Crystal record: ZnIn2S4 (Ama2)

This crystal was built from ZnIn2Te4 (I-4) by replacing Te by S, then rearranging the Zn and In atoms into a pattern of space group Ama2.

Method
r2SCAN: meta-GGA DFT (VASP), gave the structure
HSE06@PBE: hybrid DFT (GPAW), at the r2SCAN geometry
PBEsol: plane-wave DFT (GPAW), relaxed for itself

Computing times, on virtual CPUs of a shared Intel Xeon server
Method | k-points | One run
r2SCAN (VASP) | 4×4×3 | not given
PBEsol (GPAW) | 4×4×3 | 8 min on 2 CPUs
HSE06@PBE (GPAW) | 2×2×2 | 2.2 min on 4 CPUs
One run is the wall time to compute the 14-atom cell from scratch, at fixed geometry with those k-points, plus any analysis of its bands, orbitals and charges, which differs between methods.

The formation energy's elemental references include the S8 molecule.

Structure
The crystal is orthorhombic (Ama2). Its primitive cell in fractional coordinates:
a, b, c = 6.818, 6.818, 7.784 Å; α, β, γ = 90°, 90°, 69.51°
Zn 0.9959 0.9959 0
Zn 0.9959 0.9959 0.5
In 0.503 0.503 0.5
In 0.503 0.503 0
In 0.9893 0.5119 0.25
In 0.5119 0.9893 0.75
S 0.3673 0.8874 0.014
S 0.8874 0.3673 0.514
S 0.8696 0.8931 0.25
S 0.3462 0.3827 0.75
S 0.3827 0.3462 0.25
S 0.8931 0.8696 0.75
S 0.3673 0.8874 0.486
S 0.8874 0.3673 0.986

Stability
At 0 K, the machine-learned potential PET-OMat-S finds no imaginary vibration in a supercell of 56 atoms. In r2SCAN another ordering, of space group Fmm2, lies 16 meV/atom lower.

Properties
Method | Band gap (eV) | Formation energy (eV/atom) | Volume per atom (Å³) | Harmonic-mean electron mass (m_e)
r2SCAN | 1.80 | −0.806 | 24.21 | 0.218
HSE06@PBE | 2.36 | n/a | n/a | n/a
PBEsol | 1.25 | −0.642 | 23.36 | 0.173

In r2SCAN the gap is direct in this ordered cell; the valence edge is mainly S p; the conduction edge is mainly In s, S s and S p.

Experiment
A sample of this composition has been made, with a cell that fits Fd-3m (quoted by Brik et al., 2014).